Relaxed structures: TiSi

In TiSi, one Ti atom in 16 was replaced by Ag or Sb. All runs used one cell of 32 atoms, in which the atoms and the lattice relaxed.

TiSi (Pnma), relaxed in HISS:
{"group": "Pnma", "cell": {"a": 6.432, "b": 3.597, "c": 4.962}, "sites": [["Si", "4c", 0.045, 0.75, 0.6449], ["Ti", "4c", 0.1743, 0.75, 0.1273]]}

Ag substituting for Ti in TiSi (Pnma), 1 in 16, relaxed in r2SCAN:
32
Lattice="-6.5391 0 -4.9807 6.5651 0 -5.0148 -0.013 -7.2771 4.9977" pbc="T T T"
Si -0.267 -0.938 -8.192
Ti 2.13 -0.921 -6.862
Si 0.308 -2.746 -6.752
Si -2.976 -2.736 -5.697
Ti -1.162 -4.561 -5.639
Ti -1.136 -0.921 -5.637
Ag 1.074 -6.367 -4.458
Si 3.022 -4.544 -4.295
Ti 1.181 -2.722 -4.343
Si -3.53 -0.914 -4.278
Si 3.001 -0.907 -4.282
Si -0.28 -4.52 -3.194
Si -0.28 -0.924 -3.229
Ti -2.113 -6.367 -3.143
Ti -2.111 -2.725 -3.098
Ti 4.441 -2.733 -3.115
Ti -4.41 -4.546 -1.86
Ti 2.117 -4.537 -1.864
Ti 2.142 -0.912 -1.877
Si 0.295 -2.712 -1.754
Si 0.292 -6.367 -1.736
Si -2.932 -6.367 -0.752
Si 3.552 -6.367 -0.74
Si -2.989 -2.722 -0.7
Ti -1.149 -4.537 -0.639
Ti -1.175 -0.897 -0.641
Ti 1.143 -6.367 0.651
Si 2.988 -4.551 0.716
Ti 1.168 -2.735 0.655
Si -0.293 -4.533 1.769
Ti -2.094 -6.367 1.88
Si 0.254 -6.367 3.143

Ag substituting for Ti in TiSi (Pnma), 1 in 16, relaxed in PBEsol:
32
Lattice="-6.4836 0 -4.9608 6.5038 0 -4.9872 -0.0101 -7.2512 4.974" pbc="T T T"
Si -0.267 -0.933 -8.163
Ti 2.108 -0.917 -6.822
Si 0.303 -2.736 -6.714
Si -2.952 -2.726 -5.68
Ti -1.152 -4.545 -5.616
Ti -1.132 -0.918 -5.615
Ag 1.067 -6.345 -4.43
Si 2.985 -4.529 -4.264
Ti 1.166 -2.708 -4.32
Si -3.509 -0.909 -4.25
Si 2.972 -0.903 -4.251
Si -0.277 -4.505 -3.189
Si -0.28 -0.921 -3.223
Ti -2.098 -6.345 -3.132
Ti -2.095 -2.714 -3.091
Ti 4.399 -2.724 -3.105
Ti 2.121 -0.907 -1.862
Ti -4.372 -4.531 -1.849
Ti 2.097 -4.521 -1.848
Si 0.288 -6.345 -1.716
Si 0.292 -2.702 -1.74
Si -2.907 -6.345 -0.756
Si 3.523 -6.345 -0.742
Si -2.962 -2.712 -0.706
Ti -1.142 -4.521 -0.641
Ti -1.162 -0.893 -0.642
Ti 1.137 -6.345 0.653
Si 2.962 -4.535 0.723
Ti 1.156 -2.73 0.654
Si -0.291 -4.518 1.751
Ti -2.072 -6.345 1.864
Si 0.256 -6.345 3.137

Ag substituting for Ti in TiSi (Pnma), 1 in 16, relaxed in HSE06:
32
Lattice="-6.4967 0 -4.9668 6.5253 0 -5.0042 -0.0143 -7.2577 4.9855" pbc="T T T"
Si -0.272 -0.942 -8.172
Ti 2.123 -0.917 -6.849
Si 0.312 -2.741 -6.731
Si -2.953 -2.731 -5.688
Ti -1.148 -4.552 -5.624
Ti -1.121 -0.923 -5.622
Ag 1.082 -6.35 -4.434
Si 3.006 -4.528 -4.286
Ti 1.168 -2.719 -4.334
Si -3.505 -0.915 -4.267
Si 2.976 -0.905 -4.268
Si -0.286 -4.501 -3.187
Si -0.283 -0.921 -3.225
Ti -2.096 -6.35 -3.145
Ti -2.104 -2.715 -3.086
Ti 4.407 -2.728 -3.105
Ti -4.379 -4.532 -1.857
Ti 2.108 -4.526 -1.863
Ti 2.132 -0.912 -1.876
Si 0.292 -6.35 -1.724
Si 0.298 -2.702 -1.746
Si -2.899 -6.35 -0.764
Si 3.531 -6.35 -0.743
Si -2.967 -2.712 -0.702
Ti -1.136 -4.52 -0.636
Ti -1.163 -0.891 -0.638
Ti 1.125 -6.35 0.651
Si 2.962 -4.538 0.718
Ti 1.154 -2.724 0.651
Si -0.298 -4.522 1.76
Ti -2.092 -6.35 1.881
Si 0.256 -6.35 3.14

Ag substituting for Ti in TiSi (Pnma), 1 in 16, relaxed in HISS:
32
Lattice="-6.4565 0 -4.9484 6.4874 0 -4.9889 -0.0154 -7.2241 4.9687" pbc="T T T"
Si -0.272 -0.94 -8.141
Ti 2.115 -0.912 -6.83
Si 0.314 -2.729 -6.713
Si -2.933 -2.72 -5.666
Ti -1.136 -4.532 -5.602
Ti -1.107 -0.92 -5.601
Ag 1.088 -6.321 -4.412
Si 2.994 -4.503 -4.277
Ti 1.157 -2.707 -4.323
Si -3.478 -0.915 -4.256
Si 2.955 -0.9 -4.258
Si -0.287 -4.478 -3.172
Si -0.286 -0.916 -3.209
Ti -2.084 -6.321 -3.134
Ti -2.096 -2.704 -3.071
Ti 4.376 -2.714 -3.091
Ti -4.35 -4.509 -1.854
Ti 2.1 -4.506 -1.862
Ti 2.122 -0.909 -1.874
Si 0.291 -6.321 -1.723
Si 0.299 -2.689 -1.744
Si -2.876 -6.321 -0.759
Si 3.509 -6.321 -0.735
Si -2.948 -2.698 -0.697
Ti -1.122 -4.498 -0.632
Ti -1.151 -0.886 -0.633
Ti 1.109 -6.321 0.646
Ti 1.142 -2.711 0.646
Si 2.94 -4.518 0.71
Si -0.301 -4.502 1.759
Ti -2.092 -6.321 1.881
Si 0.256 -6.321 3.13

Sb substituting for Ti in TiSi (Pnma), 1 in 16, relaxed in r2SCAN:
32
Lattice="-6.5719 0 -5.0388 6.5725 0 -5.0397 -0.0003 -7.3216 5.0393" pbc="T T T"
Si -0.287 -0.976 -8.222
Ti 2.129 -0.956 -6.885
Si 0.301 -2.786 -6.776
Ti -1.159 -4.604 -5.679
Si -2.986 -2.757 -5.731
Ti -1.144 -0.947 -5.677
Sb 0.933 -6.406 -4.699
Ti 1.192 -2.719 -4.353
Si 3.038 -4.557 -4.289
Si -3.534 -0.934 -4.289
Si 3.008 -0.894 -4.303
Si -0.31 -0.969 -3.284
Si -0.288 -4.515 -3.183
Ti -2.13 -6.406 -3.15
Ti -2.131 -2.77 -3.124
Ti 4.442 -2.721 -3.124
Ti -4.43 -4.595 -1.862
Ti 2.142 -0.897 -1.863
Ti 2.128 -4.536 -1.846
Si 0.27 -6.406 -1.749
Si 0.301 -2.705 -1.736
Si 3.558 -6.406 -0.756
Si -2.894 -6.406 -0.728
Si -2.987 -2.734 -0.691
Ti -1.145 -4.544 -0.638
Ti -1.16 -0.887 -0.64
Ti 1.14 -6.406 0.62
Si 3.008 -4.597 0.736
Ti 1.192 -2.772 0.686
Si -0.31 -4.522 1.755
Ti -2.092 -6.406 1.862
Si 0.211 -6.406 2.988

Sb substituting for Ti in TiSi (Pnma), 1 in 16, relaxed in PBEsol:
32
Lattice="-6.5161 0 -5.0151 6.5169 0 -5.0161 -0.0004 -7.2961 5.0156" pbc="T T T"
Si -0.292 -0.975 -8.19
Ti 2.107 -0.945 -6.852
Si 0.303 -2.778 -6.737
Ti -1.148 -4.589 -5.655
Si -2.963 -2.751 -5.715
Ti -1.136 -0.952 -5.655
Sb 0.944 -6.384 -4.652
Si 3.013 -4.54 -4.262
Ti 1.181 -2.711 -4.33
Si -3.503 -0.932 -4.262
Si 2.98 -0.892 -4.275
Si -0.308 -0.965 -3.278
Si -0.293 -4.497 -3.174
Ti -2.113 -6.384 -3.141
Ti -2.115 -2.757 -3.115
Ti 4.401 -2.715 -3.115
Ti -4.39 -4.581 -1.851
Ti 2.126 -0.891 -1.851
Ti 2.107 -4.527 -1.836
Si 0.26 -6.384 -1.729
Si 0.303 -2.694 -1.721
Si 3.529 -6.384 -0.76
Si -2.863 -6.384 -0.735
Si -2.963 -2.721 -0.699
Ti -1.137 -4.52 -0.639
Ti -1.149 -0.883 -0.64
Ti 1.131 -6.384 0.622
Si 2.98 -4.581 0.74
Ti 1.181 -2.761 0.686
Si -0.308 -4.507 1.738
Ti -2.072 -6.384 1.85
Si 0.214 -6.384 2.985

Sb substituting for Ti in TiSi (Pnma), 1 in 16, relaxed in HSE06:
32
Lattice="-6.5321 0 -5.0306 6.5274 0 -5.0245 0.0023 -7.3012 5.0275" pbc="T T T"
Si -0.293 -0.976 -8.21
Ti 2.122 -0.956 -6.864
Si 0.301 -2.778 -6.757
Ti -1.155 -4.586 -5.669
Si -2.963 -2.746 -5.72
Ti -1.131 -0.941 -5.664
Sb 0.912 -6.389 -4.698
Si 3.009 -4.544 -4.268
Ti 1.177 -2.712 -4.345
Si -3.521 -0.932 -4.271
Si 2.982 -0.891 -4.286
Si -0.317 -0.968 -3.281
Si -0.291 -4.5 -3.183
Ti -2.119 -6.389 -3.144
Ti -2.125 -2.763 -3.113
Ti 4.405 -2.713 -3.11
Ti -4.395 -4.579 -1.863
Ti 2.135 -0.897 -1.86
Ti 2.124 -4.519 -1.836
Si 0.284 -6.389 -1.746
Si 0.303 -2.698 -1.729
Si 3.537 -6.389 -0.756
Si -2.869 -6.389 -0.73
Si -2.961 -2.729 -0.692
Ti -1.129 -4.535 -0.636
Ti -1.153 -0.89 -0.641
Ti 1.124 -6.389 0.62
Si 2.985 -4.585 0.742
Ti 1.179 -2.763 0.683
Si -0.314 -4.508 1.747
Ti -2.088 -6.389 1.861
Si 0.209 -6.389 2.981

Sb substituting for Ti in TiSi (Pnma), 1 in 16, relaxed in HISS:
32
Lattice="-6.4963 0 -5.0176 6.4845 0 -5.0022 0.0059 -7.2653 5.0099" pbc="T T T"
Si -0.295 -0.971 -8.18
Ti 2.111 -0.956 -6.838
Si 0.295 -2.764 -6.738
Si -2.946 -2.73 -5.695
Ti -1.15 -4.561 -5.648
Ti -1.121 -0.931 -5.642
Sb 0.889 -6.357 -4.695
Si 2.986 -4.523 -4.25
Ti 1.162 -2.699 -4.333
Si -3.505 -0.926 -4.258
Si 2.959 -0.886 -4.272
Si -0.321 -0.963 -3.265
Si -0.289 -4.478 -3.17
Ti -2.11 -6.357 -3.133
Ti -2.117 -2.751 -3.1
Ti 4.373 -2.698 -3.092
Ti -4.367 -4.557 -1.861
Ti 2.124 -0.892 -1.853
Ti 2.116 -4.493 -1.828
Si 0.292 -6.357 -1.749
Si 0.301 -2.685 -1.728
Si -2.849 -6.357 -0.723
Si 3.516 -6.357 -0.746
Si -2.94 -2.719 -0.685
Ti -1.115 -4.518 -0.632
Ti -1.144 -0.888 -0.638
Ti 1.11 -6.357 0.615
Si 2.965 -4.563 0.738
Ti 1.167 -2.75 0.677
Si -0.315 -4.486 1.745
Ti -2.081 -6.357 1.858
Si 0.207 -6.357 2.966
